Be12Zr (I4/mmm)

Be12Zr was modelled from Be12Ti (I4/mmm) by replacing Ti by Zr.

Structure relaxed by PBEsol in the program GPAW. Relaxed separately: the machine-learned potential PET-OMAD-S.

Computing times, on virtual CPUs of a shared server
Method | k-points | One run
PBEsol (GPAW) | 8×8×8 | 2.6 min on 4 CPUs
TPSS (VASP) | 8×8×8 | not given
PET-OMAD-S | n/a | under 1 s on 1 CPU
One run is the wall time to compute the 13-atom cell from scratch, at fixed geometry with those k-points, plus any analysis of its bands, orbitals and charges, which differs between methods.

The density of states is a broadened average over interpolated bands, and can be 20% or more from the value at the Fermi level itself.

Method | Formation energy (eV/atom) | Volume per atom (Å³) | Bulk modulus (GPa) | Density of states within 0.4 eV of E_F (states/eV per atom)
PBEsol | −0.167 | 9.02 | n/a | 0.19
PET-OMAD-S | −0.168 | 8.96 | 119 | n/a

It has no band gap in PBEsol, and the states at the Fermi level are mainly Be p and Zr d.

At 0 K, PET-OMAD-S finds no imaginary vibration at the zone centre.

data_Be12Zr
_symmetry_space_group_name_H-M 'I4/mmm'
_symmetry_Int_Tables_number 139
_cell_length_a 7.489
_cell_length_b 7.489
_cell_length_c 4.183
_cell_angle_alpha 90
_cell_angle_beta 90
_cell_angle_gamma 90
loop_
_atom_site_label
_atom_site_fract_x
_atom_site_fract_y
_atom_site_fract_z
Be1 0.25 0.25 0.25
Be2 0 0.3543 0
Be3 0 0.2241 0.5
Zr1 0 0 0